Relaxed structures: CrIr

In CrIr, one Ir atom in 18 was replaced by Rh or Pd. All runs used one cell of 36 atoms, in which the atoms and the lattice relaxed.

CrIr (P-6m2), relaxed in r2SCAN:
{"group": "P-6m2", "cell": {"a": 2.665, "c": 4.188}, "sites": [["Cr", "1a", 0, 0, 0], ["Ir", "1f", "2/3", "1/3", 0.5]]}

CrIr (P-6m2), relaxed in PBEsol:
{"group": "P-6m2", "cell": {"a": 2.656, "c": 4.171}, "sites": [["Cr", "1a", 0, 0, 0], ["Ir", "1d", "1/3", "2/3", 0.5]]}

CrIr (P-6m2), relaxed in r2SCAN+rVV10:
{"group": "P-6m2", "cell": {"a": 2.658, "c": 4.178}, "sites": [["Cr", "1a", 0, 0, 0], ["Ir", "1d", "1/3", "2/3", 0.5]]}

CrIr (P-6m2), relaxed in HSE06:
{"group": "P-6m2", "cell": {"a": 2.645, "c": 4.17}, "sites": [["Cr", "1a", 0, 0, 0], ["Ir", "1d", "1/3", "2/3", 0.5]]}

CrIr (P-6m2), relaxed in HSEsol:
{"group": "P-6m2", "cell": {"a": 2.629, "c": 4.14}, "sites": [["Cr", "1a", 0, 0, 0], ["Ir", "1d", "1/3", "2/3", 0.5]]}

Rh substituting for Ir in CrIr (P-6m2), 1 in 18, relaxed in r2SCAN:
{"group": "P-6m2", "cell": {"a": 7.992, "c": 8.374}, "sites": [["Cr", "6n", 0.2221, 0.4443, 0.2498], ["Cr", "6n", 0.2222, 0.1111, 0.2498], ["Cr", "6n", 0.5556, 0.1113, 0.2501], ["Ir", "1b", 0, 0, 0.5], ["Ir", "1c", "1/3", "2/3", 0], ["Ir", "1d", "1/3", "2/3", 0.5], ["Ir", "1e", "2/3", "1/3", 0], ["Ir", "1f", "2/3", "1/3", 0.5], ["Ir", "6l", 0.3334, 0.0002, 0], ["Ir", "6m", 0.3333, 0, 0.5], ["Rh", "1a", 0, 0, 0]]}

Rh substituting for Ir in CrIr (P-6m2), 1 in 18, relaxed in PBEsol:
{"group": "P-6m2", "cell": {"a": 7.962, "c": 8.342}, "sites": [["Cr", "6n", 0.2221, 0.4443, 0.2499], ["Cr", "6n", 0.2222, 0.1111, 0.2498], ["Cr", "6n", 0.5556, 0.1113, 0.2501], ["Ir", "1b", 0, 0, 0.5], ["Ir", "1c", "1/3", "2/3", 0], ["Ir", "1d", "1/3", "2/3", 0.5], ["Ir", "1e", "2/3", "1/3", 0], ["Ir", "1f", "2/3", "1/3", 0.5], ["Ir", "6l", 0.3333, 0.0002, 0], ["Ir", "6m", 0.3333, 0, 0.5], ["Rh", "1a", 0, 0, 0]]}

Rh substituting for Ir in CrIr (P-6m2), 1 in 18, relaxed in r2SCAN+rVV10:
{"group": "P-6m2", "cell": {"a": 7.97, "c": 8.354}, "sites": [["Cr", "6n", 0.2221, 0.1111, 0.2498], ["Cr", "6n", 0.2221, 0.4443, 0.2499], ["Cr", "6n", 0.5556, 0.1113, 0.2501], ["Ir", "1b", 0, 0, 0.5], ["Ir", "1c", "1/3", "2/3", 0], ["Ir", "1d", "1/3", "2/3", 0.5], ["Ir", "1e", "2/3", "1/3", 0], ["Ir", "1f", "2/3", "1/3", 0.5], ["Ir", "6l", 0.3334, 0.0002, 0], ["Ir", "6m", 0.3333, 0, 0.5], ["Rh", "1a", 0, 0, 0]]}

Rh substituting for Ir in CrIr (P-6m2), 1 in 18, relaxed in HSE06:
{"group": "P-6m2", "cell": {"a": 7.93, "c": 8.338}, "sites": [["Cr", "6n", 0.222, 0.111, 0.2498], ["Cr", "6n", 0.2222, 0.4443, 0.2499], ["Cr", "6n", 0.5556, 0.1112, 0.25], ["Ir", "1b", 0, 0, 0.5], ["Ir", "1c", "1/3", "2/3", 0], ["Ir", "1d", "1/3", "2/3", 0.5], ["Ir", "1e", "2/3", "1/3", 0], ["Ir", "1f", "2/3", "1/3", 0.5], ["Ir", "6l", 0.3334, 0.0002, 0], ["Ir", "6m", 0.3333, 0, 0.5], ["Rh", "1a", 0, 0, 0]]}

Rh substituting for Ir in CrIr (P-6m2), 1 in 18, relaxed in HSEsol:
{"group": "P-6m2", "cell": {"a": 7.881, "c": 8.281}, "sites": [["Cr", "6n", 0.2219, 0.111, 0.2498], ["Cr", "6n", 0.2222, 0.4444, 0.2499], ["Cr", "6n", 0.5556, 0.1112, 0.2501], ["Ir", "1b", 0, 0, 0.5], ["Ir", "1c", "1/3", "2/3", 0], ["Ir", "1d", "1/3", "2/3", 0.5], ["Ir", "1e", "2/3", "1/3", 0], ["Ir", "1f", "2/3", "1/3", 0.5], ["Ir", "6l", 0.3334, 0.0002, 0], ["Ir", "6m", 0.3333, 0, 0.5], ["Rh", "1a", 0, 0, 0]]}

Pd substituting for Ir in CrIr (P-6m2), 1 in 18, relaxed in r2SCAN:
{"group": "P-6m2", "cell": {"a": 7.994, "c": 8.387}, "sites": [["Cr", "6n", 0.2224, 0.4448, 0.2498], ["Cr", "6n", 0.2244, 0.1122, 0.2511], ["Cr", "6n", 0.5559, 0.1117, 0.2504], ["Ir", "1b", 0, 0, 0.5], ["Ir", "1c", "1/3", "2/3", 0], ["Ir", "1d", "1/3", "2/3", 0.5], ["Ir", "1e", "2/3", "1/3", 0], ["Ir", "1f", "2/3", "1/3", 0.5], ["Ir", "6l", 0.3348, 0.0004, 0], ["Ir", "6m", 0.3334, 0, 0.5], ["Pd", "1a", 0, 0, 0]]}

Pd substituting for Ir in CrIr (P-6m2), 1 in 18, relaxed in PBEsol:
{"group": "P-6m2", "cell": {"a": 7.964, "c": 8.353}, "sites": [["Cr", "6n", 0.2224, 0.4447, 0.2498], ["Cr", "6n", 0.2243, 0.1121, 0.251], ["Cr", "6n", 0.5559, 0.1117, 0.2503], ["Ir", "1b", 0, 0, 0.5], ["Ir", "1c", "1/3", "2/3", 0], ["Ir", "1d", "1/3", "2/3", 0.5], ["Ir", "1e", "2/3", "1/3", 0], ["Ir", "1f", "2/3", "1/3", 0.5], ["Ir", "6l", 0.3347, 0.0003, 0], ["Ir", "6m", 0.3334, 0, 0.5], ["Pd", "1a", 0, 0, 0]]}

Pd substituting for Ir in CrIr (P-6m2), 1 in 18, relaxed in r2SCAN+rVV10:
{"group": "P-6m2", "cell": {"a": 7.972, "c": 8.367}, "sites": [["Cr", "6n", 0.2224, 0.4448, 0.2498], ["Cr", "6n", 0.2243, 0.1121, 0.251], ["Cr", "6n", 0.5558, 0.1117, 0.2504], ["Ir", "1b", 0, 0, 0.5], ["Ir", "1c", "1/3", "2/3", 0], ["Ir", "1d", "1/3", "2/3", 0.5], ["Ir", "1e", "2/3", "1/3", 0], ["Ir", "1f", "2/3", "1/3", 0.5], ["Ir", "6l", 0.3347, 0.0003, 0], ["Ir", "6m", 0.3334, 0, 0.5], ["Pd", "1a", 0, 0, 0]]}

Pd substituting for Ir in CrIr (P-6m2), 1 in 18, relaxed in HSE06:
{"group": "P-6m2", "cell": {"a": 7.931, "c": 8.355}, "sites": [["Cr", "6n", 0.2225, 0.4449, 0.25], ["Cr", "6n", 0.2244, 0.1122, 0.2511], ["Cr", "6n", 0.5558, 0.1116, 0.2503], ["Ir", "1b", 0, 0, 0.5], ["Ir", "1c", "1/3", "2/3", 0], ["Ir", "1d", "1/3", "2/3", 0.5], ["Ir", "1e", "2/3", "1/3", 0], ["Ir", "1f", "2/3", "1/3", 0.5], ["Ir", "6l", 0.335, 0.0003, 0], ["Ir", "6m", 0.3334, 0.0001, 0.5], ["Pd", "1a", 0, 0, 0]]}

Pd substituting for Ir in CrIr (P-6m2), 1 in 18, relaxed in HSEsol:
{"group": "P-6m2", "cell": {"a": 7.883, "c": 8.293}, "sites": [["Cr", "6n", 0.2225, 0.445, 0.25], ["Cr", "6n", 0.2242, 0.1121, 0.251], ["Cr", "6n", 0.5558, 0.1116, 0.2504], ["Ir", "1b", 0, 0, 0.5], ["Ir", "1c", "1/3", "2/3", 0], ["Ir", "1d", "1/3", "2/3", 0.5], ["Ir", "1e", "2/3", "1/3", 0], ["Ir", "1f", "2/3", "1/3", 0.5], ["Ir", "6l", 0.3349, 0.0003, 0], ["Ir", "6m", 0.3334, 0.0001, 0.5], ["Pd", "1a", 0, 0, 0]]}
